Computed properties of Mo3Ti2S5Se5 (Cm)

This crystal was derived from Hf3Ti2S5Se5 (Cm; itself made from HfS2 by substitution) by replacing Hf by Mo.

Method
Structure relaxed by r2SCAN+rVV10 in our DFT code. Also run on that structure: the hybrid HSE06 (our DFT code). Relaxed separately: rVV10 (our DFT code).

Computing times, on virtual CPUs of a shared AMD EPYC server
Method | k-points | One run
r2SCAN+rVV10 (our DFT code) | 9×9×2 | 2.5 min on 2 CPUs
r2SCAN+rVV10 (VASP) | 9×9×2 | not given
rVV10 (our DFT code) | 9×9×2 | 3.1 min on 1 CPU
r2SCAN (our DFT code) | 9×9×2 | 2.7 min on 1 CPU
HSE06 (our DFT code) | 9×9×2 | 1.7 min on 12 CPUs
PBEsol+DMFT (w2dynamics) | 10×10×4 | not given
One run is the wall time to compute the 15-atom cell from scratch, at fixed geometry with those k-points, plus any analysis of its bands, orbitals and charges, which differs between methods. DMFT's k-points and times are for primitive cells, which can have fewer atoms, and one run covers its bands and all the iterations of its loop.

A machine-learned potential finds that this structure, once disturbed, distorts and gains at least 24 meV per atom. The formation energy's elemental references include the S8 molecule. HSE06 tends to make a metal's bands too wide and its moments too large, so a GGA is often nearer to measurement. The density of states is a broadened average over interpolated bands, and can be 20% or more from the value at the Fermi level itself.

Structure
The crystal is monoclinic, Cm (No. 8), with a = 13.809 Å, b = 3.334 Å, c = 13.242 Å, β = 93.7°. Its sites are S 2a (0.2200, 0, 0.2141), 2a (0.9639, 0, 0.1821), 2a (0.8206, 0, 0.4178), 2a (0.5704, 0, 0.3706), 2a (0.4254, 0, 0.6312); Ti 2a (0.1929, 0, 0.3871), 2a (0.8063, 0, 0.5953); Se 2a (0.1656, 0, 0.5814), 2a (0.0480, 0, 0.8170), 2a (0.7749, 0, 0.7864), 2a (0.6454, 0, 0.0092), 2a (0.3607, 0, 0.9975); Mo 2a (0.0034, 0, 0.0047), 2a (0.5889, 0, 0.1789), 2a (0.4136, 0, 0.8266).

Properties
Formation energy (eV/atom): r2SCAN+rVV10 gives −0.981, rVV10 gives −0.849
Volume per atom (Å³): r2SCAN+rVV10 gives 20.28, rVV10 gives 20.73
Density of states within 0.4 eV of E_F (states/eV per atom): r2SCAN+rVV10 gives 0.37, HSE06 gives 0.26, rVV10 gives 0.43

It has no band gap in r2SCAN+rVV10. It has none in HSE06 either. Dynamical mean-field theory (PBEsol+DMFT in w2dynamics; U = 3.2 eV and J = 0.53 eV on Mo d; U = 3.7 eV and J = 0.57 eV on Ti d; a static U of 3 eV on S p and 3 eV on Se p) describes the paramagnet at 600 K. Such results depend on U and J, and some true Mott insulators stay metals. The paramagnet is a Fermi liquid. It has a mass enhancement of 1.1 and no large unscreened d moment.